Crystal record: Fe3Co7 (Amm2)

The starting structure is that of Co (P6_3/mmc), with 3/10 of the Co replaced by Fe in one ordered arrangement.

Method
VASP relaxed the cell in PBEsol, with PBE PAW potentials (Fe, Co), a 450 eV cutoff, Gaussian smearing of 0.1 eV. A copy was also relaxed with the machine-learned potential SevenNet-0.

Computing times, on virtual CPUs of a shared server
Method | k-points | One run
PBEsol (VASP) | 12×7×12 | 3.2 min on 16 CPUs
SevenNet-0 | n/a | under 1 s on 1 CPU
One run is the wall time to compute the 10-atom cell from scratch, at fixed geometry with those k-points, plus any analysis of its bands, orbitals and charges, which differs between methods.

The density of states is a broadened average over interpolated bands, and can be 20% or more from the value at the Fermi level itself. The spins were started parallel, and another order may lie lower.

Structure
data_Fe3Co7
_symmetry_space_group_name_H-M 'Amm2'
_symmetry_Int_Tables_number 38
_cell_length_a 4.044
_cell_length_b 2.451
_cell_length_c 21.315
_cell_angle_alpha 90
_cell_angle_beta 90
_cell_angle_gamma 90
loop_
_atom_site_label
_atom_site_fract_x
_atom_site_fract_y
_atom_site_fract_z
Fe1 0 0 0.9342
Fe2 0 0 0.3326
Fe3 0.5 0 0.6662
Co1 0.5 0 0.4676
Co2 0.5 0 0.8673
Co3 0 0 0.7327
Co4 0.5 0 0.2668
Co5 0 0 0.1326
Co6 0 0 0.5344
Co7 0.5 0 0.0657

Properties
Property | Method and value
Formation energy (eV/atom) | PBEsol gives 0.065, SevenNet-0 gives −0.025
Spin moment per atom (μB) | PBEsol gives 1.77
Volume per atom (Å³) | PBEsol gives 10.56, SevenNet-0 gives 10.99
Bulk modulus (GPa) | SevenNet-0 gives 129
Density of states at E_F (states/eV per atom) | PBEsol gives 1.26

It has no band gap in PBEsol, and the states at the Fermi level are mainly Co d and Fe d. The force field EAM disagrees on the bulk modulus, giving 170 GPa.

Experiment
A sample of this composition has been made, with a cell that fits Im-3m (Patelli et al., 2022).

Stability
At 0 K, SevenNet-0 finds no imaginary vibration in a supercell of 80 atoms. In PBEsol it is unstable against its elements.